Relaxed structures: TaVN2

In TaVN2, a fraction x of the V atoms was replaced by Nb. Every composition used one cell of 12 atoms with 3 of these sites, and the atoms and the lattice relaxed.

Ta3NbV2N6 (P3), relaxed in PBE (GPAW):
{"group": "P3", "cell": {"a": 5.144, "c": 5.715}, "sites": [["N", "3d", 0.3805, 0.0028, 0.2535], ["N", "3d", 0.3948, 0.0029, 0.7469], ["Nb", "1a", 0, 0, 0.7505], ["Ta", "1b", "1/3", "2/3", 0.0016], ["Ta", "1b", "1/3", "2/3", 0.4983], ["Ta", "1c", "2/3", "1/3", 0.003], ["V", "1a", 0, 0, 0.2459], ["V", "1c", "2/3", "1/3", 0.4997]]}

TaNbN2 (P-6), relaxed in PBE (GPAW):
{"group": "P-6", "cell": {"a": 5.229, "c": 5.828}, "sites": [["N", "6l", 0.0011, 0.3932, 0.2491], ["Nb", "1f", "2/3", "1/3", 0.5], ["Nb", "2g", 0, 0, 0.2484], ["Ta", "1c", "1/3", "2/3", 0], ["Ta", "1d", "1/3", "2/3", 0.5], ["Ta", "1e", "2/3", "1/3", 0]]}
